Relaxed structures: CrRh2Pt

In CrRh2Pt, one Rh atom in 16 was replaced by Co or Pd. All runs used one cell of 32 atoms, in which the atoms and the lattice relaxed.

CrRh2Pt (P4/mmm), spin-polarized, relaxed in r2SCAN:
{"group": "P4/mmm", "cell": {"a": 3.818, "c": 3.818}, "sites": [["Cr", "1a", 0, 0, 0], ["Pt", "1c", 0.5, 0.5, 0], ["Rh", "2e", 0, 0.5, 0.5]]}

Co substituting for Rh in CrRh2Pt (P4/mmm), 1 in 16, spin-polarized, relaxed in r2SCAN (doubtful):
{"group": "Immm", "cell": {"a": 7.611, "b": 7.63, "c": 15.286}, "sites": [["Co", "2a", 0, 0, 0], ["Cr", "8l", 0, 0.2501, 0.125], ["Cr", "8l", 0, 0.2508, 0.3746], ["Pt", "8m", 0.2474, 0, 0.1243], ["Pt", "8m", 0.2495, 0.5, 0.125], ["Rh", "2b", 0, 0.5, 0.5], ["Rh", "2c", 0, 0, 0.5], ["Rh", "2d", 0, 0.5, 0], ["Rh", "4i", 0, 0, 0.25], ["Rh", "4j", 0, 0.5, 0.2496], ["Rh", "8k", 0.25, 0.25, 0.25], ["Rh", "8n", 0.2471, 0.2487, 0]]}

Pd substituting for Rh in CrRh2Pt (P4/mmm), 1 in 16, spin-polarized, relaxed in r2SCAN:
{"group": "Immm", "cell": {"a": 7.64, "b": 7.646, "c": 15.299}, "sites": [["Cr", "8l", 0, 0.2499, 0.3748], ["Cr", "8l", 0, 0.2519, 0.1259], ["Pd", "2a", 0, 0, 0], ["Pt", "8m", 0.248, 0.5, 0.3746], ["Pt", "8m", 0.2498, 0, 0.3747], ["Rh", "2b", 0, 0.5, 0.5], ["Rh", "2c", 0, 0, 0.5], ["Rh", "2d", 0, 0.5, 0], ["Rh", "4i", 0, 0, 0.2495], ["Rh", "4j", 0, 0.5, 0.2497], ["Rh", "8k", 0.25, 0.25, 0.25], ["Rh", "8n", 0.247, 0.2486, 0.5]]}
